Relaxed structures: Rb2AgAsS4

In Rb2AgAsS4, one S atom in 16 (site 3 of 4) was replaced by P, Cl or Se. All runs used one cell of 32 atoms, in which the atoms and the lattice relaxed.

Rb2AgAsS4 (P-1), relaxed in HSE06:
{"group": "P-1", "cell": {"a": 6.822, "b": 7.109, "c": 11.245, "alpha": 95.98, "beta": 106.4, "gamma": 111.49}, "sites": [["Ag", "2i", 0.291, 0.6074, 0.4117], ["As", "2i", 0.3595, 0.6361, 0.7315], ["Rb", "2i", 0.0637, 0.0354, 0.3153], ["Rb", "2i", 0.3509, 0.728, 0.0981], ["S", "2i", 0.0554, 0.5594, 0.7811], ["S", "2i", 0.3427, 0.3535, 0.6246], ["S", "2i", 0.3491, 0.2274, 0.098], ["S", "2i", 0.3772, 0.8631, 0.615]]}

P substituting for S (site 3 of 4) in Rb2AgAsS4 (P-1), 1 in 16, spin-polarized, relaxed in HSE06:
32
Lattice="4.2717 6.5069 0.0117 3.2727 2.4927 -10.5383 -9.4584 6.6392 -0.1537" pbc="T T T"
Rb -3.46 7.056 -9.61
S 2.232 10.253 -9.572
S -4.704 10.366 -9.633
Rb 3.533 7.008 -9.519
S -1.608 11.491 -8.311
S 1.009 4.944 -8.225
As -1.032 4.273 -7.756
As -3.646 10.842 -7.824
Rb -0.008 8.442 -7.562
Rb -6.892 8.631 -7.362
S -2.074 5.891 -6.757
S -4.613 12.458 -6.733
S -3.561 9.045 -6.612
S 3.35 9.009 -6.499
Ag 2.323 5.523 -6.18
Ag -0.32 11.803 -6.164
P 0.119 9.989 -4.362
Ag -4.189 10.131 -4.422
Ag -1.714 3.542 -4.275
S -5.26 6.666 -4.124
S 2.721 3.254 -3.965
S 1.593 6.642 -4.009
Rb -1.9 7.04 -3.489
Rb 4.98 7.045 -3.32
As -0.883 11.368 -2.87
As 1.738 4.82 -2.819
S -2.93 10.732 -2.373
S -0.284 4.136 -2.324
S -4.106 5.329 -1.061
Rb -5.396 8.629 -1.129
S 2.824 5.292 -1.026
Rb 1.535 8.571 -0.998

P substituting for S (site 3 of 4) in Rb2AgAsS4 (P-1), 1 in 16, spin-polarized, relaxed in PBEsol:
32
Lattice="4.2228 6.3314 -0.0049 3.3274 2.3917 -10.2697 -9.3056 6.4311 -0.0385" pbc="T T T"
S 2.256 9.928 -9.363
Rb -3.312 6.813 -9.296
Rb 3.565 6.78 -9.269
S -4.581 9.999 -9.339
S 1.126 4.746 -7.968
S -1.456 11.127 -8.029
As -0.942 4.091 -7.517
As -3.505 10.464 -7.524
Rb 0.109 8.142 -7.345
Rb -6.676 8.29 -7.096
S -1.963 5.728 -6.491
S 4.846 5.659 -6.369
S -3.422 8.649 -6.305
S 3.351 8.619 -6.286
Ag 2.405 5.368 -5.985
Ag -0.176 11.488 -5.958
P 0.163 9.66 -4.262
Ag -4.124 9.765 -4.205
Ag -1.679 3.361 -4.137
S 2.717 3.164 -3.958
S -5.123 6.55 -3.989
S 1.631 6.584 -3.921
Rb -1.84 6.877 -3.317
Rb 4.943 6.884 -3.232
As -5.028 4.714 -2.736
As 1.753 4.725 -2.74
S -0.294 4.037 -2.266
S -2.885 10.441 -2.242
Rb 1.54 8.343 -0.956
Rb -5.288 8.358 -1.024
S -3.976 5.193 -0.903
S 2.864 5.156 -0.938

P substituting for S (site 3 of 4) in Rb2AgAsS4 (P-1), 1 in 16, spin-polarized, relaxed in r2SCAN:
32
Lattice="4.2525 6.448 -0.0135 3.3529 2.4483 -10.3659 -9.4073 6.5737 -0.0509" pbc="T T T"
S -4.641 10.248 -9.454
S 2.252 10.154 -9.454
Rb -3.369 6.978 -9.364
Rb 3.565 6.932 -9.345
S 1.084 4.864 -8.085
S -1.521 11.362 -8.146
As -0.963 4.187 -7.611
As -3.56 10.694 -7.646
Rb 0.067 8.313 -7.423
Rb -6.783 8.486 -7.192
S -1.98 5.788 -6.541
S -4.505 12.29 -6.492
S 3.397 8.844 -6.395
S -3.463 8.885 -6.44
Ag 2.401 5.43 -6.064
Ag -0.243 11.685 -6.023
P 0.137 9.869 -4.259
Ag -4.143 10.051 -4.298
Ag -1.708 3.508 -4.195
S 2.741 3.246 -3.956
S -5.194 6.642 -3.994
S 1.627 6.633 -3.943
Rb -1.862 7.015 -3.318
Rb 4.986 7.022 -3.241
As 1.769 4.799 -2.756
As -5.082 4.824 -2.745
S -0.259 4.095 -2.276
S -2.888 10.637 -2.264
Rb -5.332 8.544 -1.07
S 2.866 5.245 -0.957
Rb 1.547 8.503 -1.007
S -4.027 5.298 -0.919

Cl substituting for S (site 3 of 4) in Rb2AgAsS4 (P-1), 1 in 16, spin-polarized, relaxed in HSE06:
32
Lattice="4.2167 6.581 -0.0143 3.3513 2.4754 -10.4938 -9.5081 6.8212 -0.0422" pbc="T T T"
S 2.118 10.499 -9.676
Rb 3.502 7.029 -9.523
Rb -3.488 7.241 -9.374
S -4.715 10.558 -9.431
S 1.035 4.978 -8.329
S -1.637 11.709 -8.088
As 3.206 10.921 -7.876
As -3.662 11.029 -7.62
Rb -0.038 8.65 -7.482
Rb -6.907 8.777 -7.144
S 3.349 9.051 -6.762
S -1.973 5.885 -6.667
S -4.68 12.594 -6.489
S -3.554 9.229 -6.404
Ag 2.268 5.564 -6.262
Ag -0.244 12.084 -6.016
Ag -1.195 3.466 -4.529
Cl 0.277 9.684 -4.407
Ag -4.301 10.411 -4.284
S 1.62 6.569 -4.049
S -5.22 6.84 -3.963
S -6.804 9.969 -3.851
Rb -1.816 7.19 -3.525
Rb 4.912 7.106 -3.197
As 1.72 4.8 -2.803
As -5.276 5.144 -2.598
S -0.353 4.175 -2.367
S -3.135 11.121 -2.191
Rb 1.334 8.759 -1.217
S 2.712 5.351 -0.982
Rb -5.418 8.851 -0.938
S -4.186 5.629 -0.802

Cl substituting for S (site 3 of 4) in Rb2AgAsS4 (P-1), 1 in 16, spin-polarized, relaxed in PBEsol:
32
Lattice="4.0939 6.2518 -0.071 3.2229 2.462 -10.3879 -9.5245 6.6695 -0.1918" pbc="T T T"
S 1.845 10.065 -9.658
S -4.947 10.231 -9.558
Rb 3.344 6.789 -9.486
Rb -3.501 7.071 -9.505
S 0.889 4.909 -8.225
S -1.846 11.408 -8.226
As 2.912 10.525 -7.844
As -3.895 10.726 -7.74
Rb -0.263 8.51 -7.374
Rb -7.074 8.689 -7.274
S 3.056 8.616 -6.733
S -2.157 5.856 -6.613
S -3.748 8.876 -6.548
S 4.602 5.634 -6.433
Ag -0.533 12.122 -6.308
Ag 2.109 5.573 -6.25
Ag -1.157 3.187 -4.439
Cl 0.204 9.326 -4.274
Ag -4.419 9.726 -4.336
S -5.279 6.881 -4.097
S 1.551 6.454 -4.03
S -6.899 9.631 -4.037
Rb -1.927 6.882 -3.451
Rb -4.693 13.295 -3.43
As 1.675 4.636 -2.812
As -5.247 5.014 -2.845
S -0.416 4.01 -2.353
S -3.221 10.558 -2.401
Rb 1.212 8.394 -1.215
Rb -5.57 8.57 -1.098
S 2.686 5.162 -0.982
S -4.142 5.474 -1.026

Cl substituting for S (site 3 of 4) in Rb2AgAsS4 (P-1), 1 in 16, spin-polarized, relaxed in r2SCAN:
32
Lattice="4.21 6.5252 -0.0198 3.4134 2.4202 -10.3374 -9.4037 6.7064 0.0569" pbc="T T T"
S 2.167 10.351 -9.538
Rb 3.543 6.935 -9.353
S -4.605 10.381 -9.258
Rb -3.387 7.102 -9.157
S 1.122 4.842 -8.191
S -1.516 11.547 -7.916
As 3.274 10.741 -7.737
Rb 0.047 8.473 -7.382
As -3.532 10.827 -7.446
Rb -6.755 8.563 -6.966
S 3.405 8.864 -6.617
S -1.859 5.757 -6.469
S -4.543 12.367 -6.252
S -3.415 9.013 -6.239
Ag 2.319 5.474 -6.14
Ag -0.122 11.937 -5.868
Ag -1.148 3.45 -4.433
Cl 0.332 9.585 -4.357
Ag -4.229 10.292 -4.171
S 1.664 6.568 -3.975
S 2.703 3.137 -3.793
S -5.139 6.771 -3.84
Rb -1.781 7.207 -3.374
Rb 4.938 7.058 -3.104
As 1.752 4.788 -2.733
As -5.147 5.058 -2.472
S -0.333 4.174 -2.286
S -3.002 10.893 -2.1
Rb 1.378 8.682 -1.2
S 2.767 5.307 -0.91
Rb -5.306 8.724 -0.873
S -4.077 5.562 -0.656

Se substituting for S (site 3 of 4) in Rb2AgAsS4 (P-1), 1 in 16, relaxed in HSE06:
32
Lattice="4.2541 6.5882 0.0132 3.274 2.5071 -10.4985 -9.4385 6.7302 -0.1361" pbc="T T T"
S 2.173 10.413 -9.562
S -4.686 10.499 -9.573
Rb 3.505 7.079 -9.473
Rb -3.44 7.163 -9.55
S -1.589 11.635 -8.252
S 1.029 4.902 -8.242
As -1.029 4.313 -7.765
As -3.62 10.976 -7.769
Rb -0.044 8.628 -7.471
Rb -6.856 8.691 -7.279
S -1.99 5.949 -6.706
S -4.607 12.571 -6.659
S -3.521 9.175 -6.558
S 3.286 9.094 -6.538
Ag 2.302 5.542 -6.207
Ag -0.218 12.062 -6.183
Ag -4.235 10.298 -4.403
Ag -1.516 3.562 -4.347
S -5.247 6.794 -4.099
Se 0.079 9.905 -4.107
S 1.617 6.649 -4.037
S 2.685 3.241 -3.896
Rb -1.902 7.088 -3.414
Rb 4.957 7.128 -3.276
As -5.193 5.004 -2.873
As 1.727 4.86 -2.808
S -2.979 10.975 -2.365
S -0.314 4.227 -2.302
S -4.097 5.428 -1.074
Rb 1.479 8.662 -1.053
Rb -5.373 8.75 -1.103
S 2.795 5.355 -1.012

Se substituting for S (site 3 of 4) in Rb2AgAsS4 (P-1), 1 in 16, relaxed in PBEsol:
32
Lattice="4.226 6.4506 0.0136 3.3418 2.3964 -10.1881 -9.2605 6.5151 0.0044" pbc="T T T"
S 2.25 10.099 -9.279
Rb -3.271 6.907 -9.173
Rb 3.586 6.872 -9.156
S -4.516 10.145 -9.214
S 1.18 4.681 -7.951
S -1.376 11.267 -7.905
As 3.323 10.558 -7.46
As -3.413 10.586 -7.412
Rb 0.119 8.306 -7.211
Rb -6.595 8.316 -6.926
S -1.842 5.76 -6.381
S 3.356 8.727 -6.247
S -3.332 8.767 -6.198
S -4.384 12.171 -6.228
Ag 2.426 5.396 -6.003
Ag -0.015 11.735 -5.917
Ag -1.502 3.431 -4.168
Ag -4.156 10.033 -4.189
S 1.669 6.593 -3.951
S -5.101 6.675 -3.957
Se 0.153 9.618 -3.976
S 2.679 3.14 -3.831
Rb -1.856 6.963 -3.219
Rb 4.911 7.036 -3.141
As 1.748 4.782 -2.715
As -5.08 4.872 -2.717
S -0.316 4.163 -2.205
S -2.909 10.702 -2.209
Rb -5.223 8.501 -0.973
Rb 1.525 8.459 -0.981
S -3.962 5.282 -0.915
S 2.841 5.252 -0.914

Se substituting for S (site 3 of 4) in Rb2AgAsS4 (P-1), 1 in 16, relaxed in r2SCAN:
32
Lattice="4.247 6.5322 -0.0087 3.3568 2.4632 -10.3218 -9.3835 6.648 -0.0337" pbc="T T T"
S 2.224 10.301 -9.432
S -4.608 10.361 -9.383
Rb 3.561 6.997 -9.282
Rb -3.345 7.065 -9.298
S 1.116 4.819 -8.089
S -1.487 11.493 -8.077
As 3.3 10.748 -7.619
As -3.516 10.807 -7.582
Rb 0.053 8.473 -7.336
Rb -6.732 8.518 -7.099
S -1.882 5.835 -6.483
S 3.362 8.925 -6.414
S -3.41 8.996 -6.375
S -4.483 12.385 -6.408
Ag 2.396 5.444 -6.076
Ag -0.105 11.932 -6.05
Ag -1.505 3.551 -4.262
Ag -4.201 10.223 -4.284
S 1.648 6.646 -3.967
S -5.189 6.758 -3.98
Se 0.117 9.801 -4.026
S 2.69 3.239 -3.89
Rb -1.876 7.073 -3.25
Rb 4.958 7.123 -3.199
As 1.754 4.845 -2.742
As -5.135 4.962 -2.748
S -2.931 10.861 -2.261
S -0.291 4.198 -2.234
Rb 1.529 8.582 -1.043
Rb -5.305 8.655 -1.045
S 2.845 5.305 -0.944
S -4.026 5.375 -0.948
